Magnetic moments of Y3V8MnGe10 (Cm)

The starting structure is that of Zr3V9Ge10 (Cm), with the V on one of its sites replaced by Mn, and Zr replaced by Y.

VASP relaxed the atoms and the lattice in PBE, with PBE PAW potentials (V_pv, Mn_pv, Ge_d, Y_sv), a 520 eV cutoff, Gaussian smearing of 0.1 eV and 5×4×5 k-points along the computed cell's own vectors. The spins are collinear and spin–orbit coupling is left out, so no moment has an orbital part. An atom's moment is the part within a sphere round it, so the atoms' moments needn't add up to the cell's. In a test, such moments on V to Ni lay typically 0.2 to 0.4 μB from measured ordered moments. In a test, a search of spin orders like the one below ended with antiparallel spins for three in four known antiferromagnets, and with parallel ones for seven in eight ferromagnets.

Computing times, on virtual CPUs of a shared Intel Xeon server
Method | k-points | Work | Runs | Total CPU time
PBE (VASP) | 5×4×5 | 1 cell of 22 atoms, relaxed | 9 | 35 h
A total includes any relaxation, mostly from another method's geometry, and further runs for band edges, spin states, other properties or references, whose cells and meshes can differ.

The PBE formation energy is against the pure elements, each relaxed by the same method, and has no fitted corrections. In a test on known compounds, such values lay typically 0.05 eV per atom from measured enthalpies, and over 0.18 in one case of ten. It doesn't show whether the crystal is stable against other compounds.

The crystal is monoclinic (Cm). Its 22-atom cell in extended XYZ format, in Å:
22
Lattice="0 5.2337 0 -3.4039 0 7.2025 9.3773 -2.6168 -0.0093" pbc="T T T"
V 1.181 3.926 4.95
V 4.732 1.312 2.238
V 4.732 -1.312 2.238
V 1.181 1.307 4.95
V 5.912 0 4.922
V 0.093 2.617 2.297
V -1.581 0 5.751
V 1.84 0 1.906
Mn 7.55 2.617 1.388
Ge -0.316 0 3.353
Ge 6.423 2.617 3.672
Ge -0.99 2.617 4.661
Ge 6.942 0 2.559
Ge 0.048 1.284 0.058
Ge 0.048 3.95 0.058
Ge 3.39 0 4.128
Ge 2.51 2.617 3.003
Ge 2.023 2.617 7.18
Ge 3.857 0 0.077
Y 4.212 2.617 5.312
Y 2.579 2.617 0.197
Y 3.37 0 7.033

Spin moments in μB, in the same order of atoms:
PBE: 0.02 0.01 0.01 0.02 0.05 0.18 0.37 −1.04 2.59 −0.02 −0.03 −0.01 −0.03 −0.02 −0.02 0.00 0.01 −0.02 0.00 −0.05 −0.01 −0.05

Property | Method and value
Net spin moment of the 22-atom cell | PBE gives 1.90 μB
Formation energy | PBE gives −0.413 eV/atom
Volume | PBE gives 16.06 Å³ per atom

In PBE the state given has antiparallel spins that don't cancel, and no gap or one of under 0.1 eV. Its spins started with sizes of 2.5 μB on some of the V and 4 μB on Mn. The crystal was first relaxed from a start with parallel spins, and two other patterns of signs were then tried at that geometry. The lower lay 1 meV per atom of Mn or V below the first state, so it was relaxed in its turn and is the one given. The first had parallel spins, with a net moment of 3.42 μB for this cell. So small a difference leaves the true order open. The relaxation kept the symmetry of the atoms and their starting spins. Any distortions of under 0.02 Å were then averaged out.